Relaxed structures: Pr2BiO2

Films of Pr2BiO2 with (101) faces were cut to different thicknesses. Each has the bulk's composition, and bare surfaces. The in-plane lattice was held at the bulk's, and all atoms relaxed.

Pr2BiO2 (I4/mmm), spin-polarized, relaxed in PBEsol:
{"group": "I4/mmm", "cell": {"a": 3.944, "c": 13.235}, "sites": [["Bi", "2a", 0, 0, 0], ["O", "4d", 0, 0.5, 0.25], ["Pr", "4e", 0, 0, 0.3381]]}

Pr2BiO2 (I4/mmm), spin-polarized, relaxed in r2SCAN:
{"group": "I4/mmm", "cell": {"a": 4.011, "c": 13.913}, "sites": [["Bi", "2a", 0, 0, 0], ["O", "4d", 0, 0.5, 0.25], ["Pr", "4e", 0, 0, 0.3342]]}

The (101) surface of Pr2BiO2 (I4/mmm), 3.8 Å film, spin-polarized, relaxed in PBEsol:
5
Lattice="7.1813 0 0 -1.0833 3.7928 0 0 0 15.5559" pbc="T T F"
O 2.162 0.618 6.775
Pr 0.64 2.234 6.917
Bi 5.015 3.483 7.778
Pr 3.291 0.94 8.638
O 1.769 2.556 8.781

The (101) surface of Pr2BiO2 (I4/mmm), 3.8 Å film, spin-polarized, relaxed in r2SCAN:
5
Lattice="7.5135 0.0603 0 -1.1015 3.8567 0 0 0 15.5559" pbc="T T F"
O 2.264 0.647 6.775
Pr 0.714 2.29 6.925
Bi 5.276 3.593 7.778
Pr 3.426 0.979 8.631
O 1.876 2.621 8.781

The (101) surface of Pr2BiO2 (I4/mmm), 7.6 Å film, spin-polarized, relaxed in PBEsol:
10
Lattice="7.1813 0 0 -1.0833 3.7928 0 0 0 19.336" pbc="T T F"
O 1.968 0.562 6.688
Pr 0.462 2.183 6.717
Bi 4.865 3.44 8.024
O 1.302 2.423 8.705
Pr 2.954 0.844 8.812
Pr -0.106 2.021 10.524
O 1.546 0.442 10.631
Bi 4.082 3.217 11.312
Pr 2.387 0.682 12.619
O 0.88 2.303 12.648
